Ru3Sb (P63/mmc)

Ru3Sb was derived from Rh3Sb (P63/mmc) by replacing Rh by Ru.

How was it computed?
Our DFT code relaxed the cell in r2SCAN, with our DFT code's soft PAW datasets, plane waves to 500 eV, Gaussian smearing of 0.1 eV. That geometry also served for the hybrid HSE06 (our DFT code). A copy was also relaxed with PBEsol (our DFT code) and the machine-learned potential SevenNet-0.

Computing times, on virtual CPUs of a shared AMD EPYC server
Method | k-points | One run
r2SCAN (our DFT code) | 8×8×9 | 38 s on 1 CPU
r2SCAN (GPAW) | 8×8×9 | not given
PBEsol (our DFT code) | 8×8×9 | 33 s on 1 CPU
r2SCAN+D3(BJ)+SOC (our DFT code) | 8×8×9 | 66 s on 2 CPUs
MS-B86bl (VASP) | 8×8×9 | not given
HSE06 (our DFT code) | 7×7×7 | 34 s on 8 CPUs
SevenNet-0 | n/a | under 1 s on 1 CPU
PBEsol+DMFT (w2dynamics) | 12×10×10 | not given
One run is the wall time to compute the 8-atom cell from scratch, at fixed geometry with those k-points, plus any analysis of its bands, orbitals and charges, which differs between methods. DMFT's k-points and times are for primitive cells, which can have fewer atoms, and one run covers its bands and all the iterations of its loop.

HSE06 tends to make a metal's bands too wide and its moments too large, so a GGA is often nearer to measurement. The density of states is a broadened average over interpolated bands, and can be 20% or more from the value at the Fermi level itself.

Where are the atoms?
The crystal is hexagonal (P63/mmc). Its primitive cell in POSCAR format:
Ru3Sb
1.0
5.6351 0 0
-2.8176 4.8802 0
0 0 4.3829
Ru Sb
6 2
Direct
0.8351 0.6702 0.25
0.1649 0.3298 0.75
0.1649 0.8351 0.75
0.8351 0.1649 0.25
0.3298 0.1649 0.25
0.6702 0.8351 0.75
0.3333 0.6667 0.25
0.6667 0.3333 0.75

What is known of its stability?
At 0 K, PBEsol finds it unstable, with imaginary vibration at the zone centre (down to 80i cm⁻¹). In r2SCAN it is unstable against its elements.

What does the calculation predict?
Property | r2SCAN | HSE06 | PBEsol | SevenNet-0
Formation energy (eV/atom) | 0.243 | n/a | 0.235 | 0.179
Volume per atom (Å³) | 15.07 | n/a | 14.87 | 15.74
Bulk modulus (GPa) | n/a | n/a | 257 | 208
Density of states at E_F (states/eV per atom) | 1.51 | 1.01 | 1.60 | n/a
Shear modulus (GPa) | n/a | n/a | 31 | 31
Debye temperature from elasticity (K) | n/a | n/a | 221 | 226
Highest phonon at Γ (cm⁻¹) | n/a | n/a | 240 | 184

It has no band gap in r2SCAN, and the states at the Fermi level are mainly Ru d. It has none in HSE06 either. Dynamical mean-field theory (PBEsol+DMFT in w2dynamics; U = 4.7 eV and J = 0.62 eV on Ru d; a static U of 2 eV on Sb p) describes the paramagnet at 600 K. Such results depend on U and J, and some true Mott insulators stay metals. The paramagnet is a Fermi liquid. It has a mass enhancement of 1.3 and no large unscreened d moment.